Trigonal NaLiMgC2O6 from first principles

NaLiMgC2O6 was built from Na2MgC2O6 (R-3) by replacing 50% of the Na by Li in an ordered pattern.

Method
VASP relaxed the cell in PBE, with PBE PAW potentials (Li_sv, C, O, Na_pv, Mg), a 520 eV cutoff, Gaussian smearing of 0.02 eV. That geometry also served for the hybrid HSE06@PBE (GPAW) and r2SCAN (GPAW). A copy was also relaxed with the machine-learned potential SevenNet-0.

Computing times, on virtual CPUs of a shared server
Method | k-points | One run
PBE (VASP) | 6×6×6 | not given
r2SCAN (GPAW) | 6×6×6 | 19 min on 4 CPUs
HSE06@PBE (GPAW) | 4×4×4 | 6.4 min on 4 CPUs
SevenNet-0 | n/a | under 1 s on 1 CPU
One run is the wall time to compute the 11-atom cell from scratch, at fixed geometry with those k-points, plus any analysis of its bands, orbitals and charges, which differs between methods.

The formation energy's elemental references include diamond-cubic C.

Properties
Property | Method and value
Band gap (eV) | PBE gives 4.22, HSE06@PBE gives 6.31, r2SCAN gives 4.88
Formation energy (eV/atom) | PBE gives −1.945, SevenNet-0 gives −1.958
Volume per atom (Å³) | PBE gives 10.66, SevenNet-0 gives 10.60
Mean static permittivity | PBE gives 7.6
Bulk modulus (GPa) | PBE gives 50, SevenNet-0 gives 37
Harmonic-mean electron mass (m_e) | PBE gives 1.311

In PBE the gap is indirect; the valence edge is mainly O p.

Stability
At 0 K, PBE finds no imaginary vibration at the zone centre.

Structure
data_NaLiMgC2O6
_symmetry_space_group_name_H-M 'R3'
_symmetry_Int_Tables_number 146
_cell_length_a 4.888
_cell_length_b 4.888
_cell_length_c 16.998
_cell_angle_alpha 90
_cell_angle_beta 90
_cell_angle_gamma 120
loop_
_atom_site_label
_atom_site_fract_x
_atom_site_fract_y
_atom_site_fract_z
C1 0 0 0.5874
C2 0 0 0.4017
O1 0.0954 0.3808 0.0688
O2 0.0511 0.6317 0.2534
Li1 0 0 0.2378
Na1 0 0 0.8048
Mg1 0 0 0.0014

Na has 6 O at 2.31 to 2.60 Å; Li has 3 O at 1.96 Å; Mg has 6 O at 2.03 to 2.20 Å.